Relaxed structures: RuPtO4

Films of RuPtO4 with (010) faces were cut to different thicknesses. Each has the bulk's composition, and bare surfaces. Indices refer to the conventional cell of the ordered crystal (P21/c). On the tetragonal axes of the simpler crystal in which Ru and Pt aren't told apart, (010) is of the type {100}. The in-plane lattice was held at the bulk's, and all atoms relaxed.

RuPtO4 (P21/c), relaxed in PBEsol:
{"group": "P2_1/c", "cell": {"a": 5.489, "b": 4.482, "c": 5.482, "beta": 110.41}, "sites": [["O", "4e", 0.1605, 0.1935, 0.3459], ["O", "4e", 0.3498, 0.7013, 0.6574], ["Pt", "2a", 0, 0, 0], ["Ru", "2d", 0.5, 0, 0.5]]}

The (010) surface of RuPtO4 (P21/c), 4.5 Å film, relaxed in r2SCAN:
12
Lattice="5.5061 -0.0042 0 -1.9189 5.1579 0 0 0 17.0435" pbc="T T F"
O 1.468 1.083 6.354
O 3.494 3.324 6.496
Pt 3.538 5.137 7.265
Ru 2.047 2.452 7.37
O 1.772 4.254 7.835
O 0.237 1.788 8.235
O 2.99 1.786 8.809
O -0.981 4.256 9.209
Ru -0.706 2.454 9.674
Pt 0.785 5.139 9.779
O 0.74 3.327 10.548
O 4.221 1.081 10.689

The (010) surface of RuPtO4 (P21/c), 4.5 Å film, relaxed in PBEsol:
12
Lattice="5.483 -0.0046 0 -1.9112 5.1468 0 0 0 17.0435" pbc="T T F"
O 1.495 1.007 6.403
O 3.418 3.333 6.477
Pt 3.563 5.113 7.301
Ru 2.009 2.455 7.391
O 1.798 4.282 7.893
O 0.219 1.808 8.195
O 2.961 1.806 8.848
O -0.943 4.284 9.151
Ru -0.733 2.457 9.653
Pt 0.821 5.116 9.743
O 4.237 1.004 10.64
O 0.676 3.335 10.566

The (010) surface of RuPtO4 (P21/c), 6.7 Å film, relaxed in r2SCAN:
18
Lattice="5.5061 -0.0042 0 -1.9189 5.1579 0 0 0 19.2878" pbc="T T F"
O 1.449 1.023 6.43
O 3.232 3.474 6.45
Pt 5.442 0.079 7.34
Ru 1.876 2.557 7.39
O 1.767 4.429 8.04
O 0.127 1.932 8.189
O 2.907 1.843 8.788
O -0.926 4.432 8.96
Pt 2.753 -0.002 9.644
Ru -0.959 2.579 9.644
O 4.513 0.722 10.328
O 0.68 3.311 10.5
O 3.46 3.222 11.099
O 1.82 0.724 11.248
Ru 1.711 2.596 11.898
Pt -1.855 5.075 11.948
O 0.356 1.68 12.837
O 2.138 4.13 12.858

The (010) surface of RuPtO4 (P21/c), 6.7 Å film, relaxed in PBEsol:
18
Lattice="5.483 -0.0046 0 -1.9112 5.1468 0 0 0 19.2878" pbc="T T F"
O 1.414 1.044 6.423
O 3.168 3.507 6.431
Pt 5.401 0.102 7.33
Ru 1.857 2.571 7.388
O 1.757 4.436 8.038
O 0.117 1.942 8.17
O 2.899 1.847 8.782
O -0.914 4.404 8.973
Pt 2.742 -0.002 9.644
Ru -0.956 2.573 9.644
O 4.486 0.738 10.314
O 0.673 3.296 10.506
O 3.455 3.2 11.117
O 1.814 0.706 11.25
Ru 1.715 2.571 11.899
Pt -1.829 5.04 11.957
O 0.403 1.635 12.857
O 2.158 4.098 12.864

The (010) surface of RuPtO4 (P21/c), 9.0 Å film, relaxed in r2SCAN:
24
Lattice="5.5061 -0.0042 0 -1.9189 5.1579 0 0 0 21.5321" pbc="T T F"
O 1.469 1.007 6.389
O 3.27 3.427 6.418
Pt 5.473 0.031 7.299
Ru 1.937 2.493 7.383
O 1.839 4.348 8.06
O 0.173 1.862 8.183
O 2.974 1.771 8.776
O -0.871 4.389 8.975
Ru -0.877 2.544 9.596
Pt 0.877 5.083 9.647
O 4.515 0.714 10.384
O 0.744 3.255 10.47
O 1.762 0.716 11.148
O 3.497 3.253 11.062
Ru 1.876 2.542 11.936
Pt -1.876 5.085 11.885
O 1.882 4.387 12.557
O 0.221 1.773 12.756
O 2.926 1.86 13.349
O -0.914 4.35 13.472
Ru -0.816 2.495 14.149
Pt 2.72 0.033 14.233
O 4.222 1.005 15.143
O 0.517 3.429 15.114

The (010) surface of RuPtO4 (P21/c), 9.0 Å film, relaxed in PBEsol:
24
Lattice="5.483 -0.0046 0 -1.9112 5.1468 0 0 0 21.5321" pbc="T T F"
O 1.451 0.992 6.398
O 3.196 3.45 6.401
Pt 5.444 0.036 7.304
Ru 1.92 2.489 7.389
O 1.849 4.342 8.077
O 0.171 1.863 8.175
O 2.973 1.764 8.78
O -0.843 4.361 8.968
Ru -0.873 2.536 9.607
Pt 0.891 5.069 9.652
O 4.512 0.715 10.384
O 0.741 3.238 10.476
O 1.77 0.717 11.148
O 3.483 3.236 11.056
Ru 1.869 2.533 11.925
Pt -1.851 5.071 11.88
O 1.898 4.359 12.564
O 0.231 1.766 12.752
O 2.913 1.861 13.357
O -0.893 4.344 13.455
Ru -0.821 2.491 14.143
Pt 2.703 0.038 14.228
O 4.192 0.99 15.134
O 0.454 3.452 15.131
